Relaxed structures: Mo4GaSe8

In Mo4GaSe8, one Se atom in 16 (3-fold site) was replaced by S or Te. All runs used one cell of 26 atoms, in which the atoms and the lattice relaxed.

Mo4GaSe8 (I-4m2), spin-polarized, relaxed in r2SCAN (doubtful: the cell's symmetry or starting geometry may have kept it from a lower structure):
{"group": "I-4m2", "cell": {"a": 7.244, "c": 10.246}, "sites": [["Ga", "2d", 0, 0.5, 0.75], ["Mo", "8i", 0, 0.3011, 0.1504], ["Se", "8i", 0, 0.2278, 0.8861], ["Se", "8i", 0, 0.2295, 0.3851]]}

Mo4GaSe8 (started in I-4m2), spin-polarized, relaxed in PBEsol (doubtful: the cell's symmetry or starting geometry may have kept it from a lower structure):
{"group": "F-43m", "cell": {"a": 10.119}, "sites": [["Ga", "4a", 0, 0, 0], ["Mo", "16e", 0.1003, 0.1003, 0.6003], ["Se", "16e", 0.1368, 0.1368, 0.3632], ["Se", "16e", 0.1375, 0.1375, 0.8625]]}

S substituting for Se (3-fold site) in Mo4GaSe8 (I-4m2), 1 in 16, spin-polarized, relaxed in r2SCAN (doubtful: the cells may differ in a second way, such as a distortion that only some of them made, so their differences needn't come from the stated change):
26
Lattice="-7.2816 0 0 0 -4.1529 5.871 0 8.3568 5.9071" pbc="T T T"
Ga 0 -0.025 0.055
Se -3.641 0.118 2.221
Se -5.292 3.025 2.238
Se -1.99 3.025 2.238
Se 0 -0.013 2.469
Mo -5.115 -1.278 3.599
Mo -2.167 -1.278 3.599
Mo 0 2.505 3.581
Mo -5.825 5.031 3.557
Mo -1.457 5.031 3.557
Se -3.641 4.372 5.113
Se -5.301 7.239 5.125
Se -1.981 7.239 5.125
Se 0 -1.889 5.159
Se -5.626 0.955 5.159
Se -1.655 0.955 5.159
S 0 4.204 5.186
Se -3.641 -2.064 5.402
Ga -3.641 2.097 5.919
Mo -3.641 6.25 7.095
Mo 0 0.013 7.187
Se -5.635 5.173 8.034
Se -1.646 5.173 8.034
Se 0 2.32 8.062
Se -3.641 2.141 8.33
Mo -3.641 4.691 9.426

S substituting for Se (3-fold site) in Mo4GaSe8 (I-4m2), 1 in 16, spin-polarized, relaxed in PBEsol (doubtful: the cells may differ in a second way, such as a distortion that only some of them made, so their differences needn't come from the stated change):
26
Lattice="-7.1902 0 0 0 -4.1022 5.7958 0 8.2555 5.8319" pbc="T T T"
Ga 0 -0.025 0.055
Se -3.595 0.153 2.179
Se -5.204 2.976 2.202
Se -1.986 2.976 2.202
Se 0 -0.011 2.463
Mo 0 2.465 3.544
Mo -5.744 4.975 3.521
Mo -1.446 4.975 3.521
Mo -5.056 -1.252 3.554
Mo -2.134 -1.252 3.554
Se -3.595 4.343 5.041
Se 0 -1.844 5.083
Se -5.575 0.929 5.084
Se -1.615 0.929 5.084
Se -5.213 7.141 5.05
Se -1.977 7.141 5.05
S 0 4.152 5.155
Se -3.595 -2.043 5.358
Ga -3.595 2.072 5.841
Mo -3.595 6.181 6.994
Mo 0 0.011 7.074
Se 0 2.314 7.947
Se -5.585 5.098 7.923
Se -1.605 5.098 7.923
Se -3.595 2.113 8.249
Mo -3.595 4.613 9.313

Te substituting for Se (3-fold site) in Mo4GaSe8 (I-4m2), 1 in 16, spin-polarized, relaxed in r2SCAN (doubtful: the cells may differ in a second way, such as a distortion that only some of them made, so their differences needn't come from the stated change):
26
Lattice="-7.3151 0 0 0 -4.224 5.8802 0 8.4459 5.8788" pbc="T T T"
Se -3.658 0.186 2.201
Se -5.323 3.069 2.181
Se -1.992 3.069 2.181
Se 0 -0.015 2.425
Mo -5.13 -1.252 3.547
Mo -2.185 -1.252 3.547
Mo 0 2.491 3.503
Se 0 -1.917 5.126
Se -5.653 0.955 5.113
Se -1.662 0.955 5.113
Se -3.658 4.42 5.112
Se -5.312 7.294 5.126
Se -2.003 7.294 5.126
Se -3.658 -2.102 5.317
Te 0 4.215 5.464
Ga 0 -4.224 5.879
Ga -3.658 2.111 5.865
Mo 0 0.002 7.161
Mo -3.658 6.33 7.179
Se 0 2.298 8.098
Se -5.646 5.189 8.116
Se -1.669 5.189 8.116
Se -3.658 2.126 8.293
Mo -5.813 0.856 9.388
Mo -1.502 0.856 9.388
Mo -3.658 4.632 9.434

Te substituting for Se (3-fold site) in Mo4GaSe8 (I-4m2), 1 in 16, spin-polarized, relaxed in PBEsol (doubtful: the cells may differ in a second way, such as a distortion that only some of them made, so their differences needn't come from the stated change):
26
Lattice="-7.2188 0 0 0 -4.1673 5.808 0 8.3334 5.8073" pbc="T T T"
Se -5.229 3.015 2.143
Se -1.99 3.015 2.143
Se -3.609 0.204 2.16
Se 0 -0.02 2.421
Mo -5.068 -1.234 3.515
Mo -2.151 -1.234 3.515
Mo 0 2.448 3.466
Se -5.602 0.932 5.043
Se -1.617 0.932 5.043
Se -3.609 4.387 5.039
Se 0 -1.866 5.056
Se -5.221 7.182 5.053
Se -1.998 7.182 5.053
Se -3.609 -2.074 5.297
Te 0 4.16 5.432
Ga -3.609 2.084 5.792
Ga 0 8.331 5.807
Mo 0 0.004 7.053
Mo -3.609 6.245 7.06
Se 0 2.295 7.991
Se -5.59 5.109 8.002
Se -1.629 5.109 8.002
Se -3.609 2.103 8.215
Mo -5.727 0.851 9.28
Mo -1.492 0.851 9.28
Mo -3.609 4.565 9.329
